Relaxed structures: LaYAl2O6

Biaxial strain was applied to LaYAl2O6 in the (0001) plane. Positive strain is tensile. The atoms and the rest of the lattice relaxed, so that the only stress is the imposed one.

LaYAl2O6 (R32), -2% biaxial strain in the (0001) plane, relaxed in PBE (VASP):
{"group": "R32", "cell": {"a": 5.255, "c": 13.13}, "sites": [["Al", "6c", 0, 0, 0.2501], ["La", "3a", 0, 0, 0], ["O", "9d", 0, 0.4546, 0], ["O", "9e", 0, 0.5686, 0.5], ["Y", "3b", 0, 0, 0.5]]}

LaYAl2O6 (R32), +2% biaxial strain in the (0001) plane, relaxed in PBE (VASP):
{"group": "R32", "cell": {"a": 5.47, "c": 12.883}, "sites": [["Al", "6c", 0, 0, 0.2505], ["La", "3a", 0, 0, 0], ["O", "9d", 0, 0.444, 0], ["O", "9e", 0, 0.5766, 0.5], ["Y", "3b", 0, 0, 0.5]]}

LaYAl2O6 (R32), +2% biaxial strain in the (0001) plane, other dimensions held, relaxed in PBE (VASP):
{"group": "R32", "cell": {"a": 5.47, "c": 13.0}, "sites": [["Al", "6c", 0, 0, 0.2505], ["La", "3a", 0, 0, 0], ["O", "9d", 0, 0.444, 0], ["O", "9e", 0, 0.5769, 0.5], ["Y", "3b", 0, 0, 0.5]]}
